Relaxed structures: Li2ZrO3

Biaxial strain was applied to Li2ZrO3 in the (001) plane. Positive strain is tensile. The atoms and the rest of the lattice relaxed, so that the only stress is the imposed one.

Li2ZrO3 (C2/c), -1% biaxial strain in the (001) plane, relaxed in PBE (Quantum ESPRESSO):
{"group": "C2/c", "cell": {"a": 5.4, "b": 8.985, "c": 5.454, "beta": 112.18}, "sites": [["Li", "4e", 0, 0.2586, 0.25], ["Li", "4e", 0, 0.4248, 0.75], ["O", "4c", 0.25, 0.25, 0], ["O", "8f", 0.2307, 0.0764, 0.5139], ["Zr", "4e", 0, 0.0905, 0.75]]}

Li2ZrO3 (C2/c), -0.5% biaxial strain in the (001) plane, relaxed in PBE (Quantum ESPRESSO):
{"group": "C2/c", "cell": {"a": 5.427, "b": 9.03, "c": 5.454, "beta": 112.46}, "sites": [["Li", "4e", 0, 0.2591, 0.75], ["Li", "4e", 0, 0.4247, 0.25], ["O", "4d", 0.25, 0.25, 0.5], ["O", "8f", 0.2299, 0.0759, 0.0149], ["Zr", "4e", 0, 0.0906, 0.25]]}

Li2ZrO3 (C2/c), +0.5% biaxial strain in the (001) plane, relaxed in PBE (Quantum ESPRESSO):
{"group": "C2/c", "cell": {"a": 5.482, "b": 9.121, "c": 5.454, "beta": 113.01}, "sites": [["Li", "4e", 0, 0.2605, 0.75], ["Li", "4e", 0, 0.4246, 0.25], ["O", "4d", 0.25, 0.25, 0.5], ["O", "8f", 0.2285, 0.0749, 0.017], ["Zr", "4e", 0, 0.0906, 0.25]]}

Li2ZrO3 (C2/c), +1% biaxial strain in the (001) plane, relaxed in PBE (Quantum ESPRESSO):
{"group": "C2/c", "cell": {"a": 5.509, "b": 9.166, "c": 5.454, "beta": 113.29}, "sites": [["Li", "4e", 0, 0.2613, 0.25], ["Li", "4e", 0, 0.4246, 0.75], ["O", "4c", 0.25, 0.25, 0], ["O", "8f", 0.2278, 0.0744, 0.5182], ["Zr", "4e", 0, 0.0906, 0.75]]}

Li2ZrO3 (C2/c), +1% biaxial strain in the (001) plane, other dimensions held, relaxed in PBE (Quantum ESPRESSO):
{"group": "C2/c", "cell": {"a": 5.509, "b": 9.166, "c": 5.462, "beta": 112.94}, "sites": [["Li", "4e", 0, 0.2608, 0.75], ["Li", "4e", 0, 0.425, 0.25], ["O", "4d", 0.25, 0.25, 0.5], ["O", "8f", 0.2274, 0.0742, 0.0173], ["Zr", "4e", 0, 0.0909, 0.25]]}
